Relaxed structures: Nb

In pure Nb, every Nb atom was replaced by Ti, Mo or Ta. Each began in the structure of Nb, and the atoms and the lattice relaxed within its symmetry.

Mo (Im-3m), relaxed in LDA (VASP):
{"group": "Im-3m", "cell": {"a": 3.117}, "sites": [["Mo", "2a", 0, 0, 0]]}
